CaAlSbO (P63mc)

CaAlSbO was modelled from CaAlAsO (P63mc) by replacing As by Sb.

Method
r2SCAN: meta-GGA DFT (VASP), gave the structure
HSE06: hybrid DFT (VASP), at the r2SCAN geometry

Computing times, on virtual CPUs of a shared Intel Xeon server
Method | k-points | One run
r2SCAN (VASP) | 8×8×2 | 2.8 min on 1 CPU
mBJ (VASP) | 8×8×2 | 2.6 min on 1 CPU
HSE06 (VASP) | 4×4×1 | 4.3 min on 1 CPU
N12-SX (VASP) | 4×4×1 | 4.4 min on 1 CPU
One run is the wall time to compute the 8-atom cell from scratch, at fixed geometry with those k-points, plus any analysis of its bands, orbitals and charges, which differs between methods.

Spin-orbit coupling is left out of the properties listed below, though the crystal holds Sb. For the thermal conductivity, force constants were fitted to randomly displaced supercells, with k-meshes of their own, for the phonons' Boltzmann equation with three-phonon, four-phonon and isotope scattering. The crystal is perfect, ordered and at its 0 K volume, and conduction and scattering by electrons are left out. With r2SCAN or PBEsol, half of about 90 measured crystals came within a fifth and nine in ten within a factor of 2, not counting the softest and most anharmonic, for which no value is given. Heat that tunnels between modes is added, by Wigner's formula. Where no program gave Born charges under r2SCAN, PBEsol's were used, which in eleven tests changed a value by up to 4%. Where vibrations are sensitive to thermal motion, as here, PBEsol has typically come out a sixth too low. A learned potential lacks long-range dipole forces, and is typically 10 to 25% from DFT.

Structure
data_CaAlSbO
_symmetry_space_group_name_H-M 'P63mc'
_symmetry_Int_Tables_number 186
_cell_length_a 4.126
_cell_length_b 4.126
_cell_length_c 11.768
_cell_angle_alpha 90
_cell_angle_beta 90
_cell_angle_gamma 120
loop_
_atom_site_label
_atom_site_fract_x
_atom_site_fract_y
_atom_site_fract_z
O1 0 0 0.0611
Al1 0 0 0.2099
Ca1 0.3333 0.6667 0.0093
Sb1 0.3333 0.6667 0.3039

Properties
Band gap (eV): r2SCAN gives 1.71, HSE06 gives 2.00
Formation energy (eV/atom): r2SCAN gives −1.817
Volume per atom (Å³): r2SCAN gives 21.69
Mean lattice thermal conductivity at 300 K (W/(m K)): r2SCAN gives 3.65

In r2SCAN the valence edge is mainly Sb p. The machine-learned potential PET-MAD-S 1.6+D3(BJ) disagrees on the mean lattice thermal conductivity at 300 K, giving 4.74 W/(m K).

Stability
At 0 K, r2SCAN finds no imaginary vibration at the zone centre.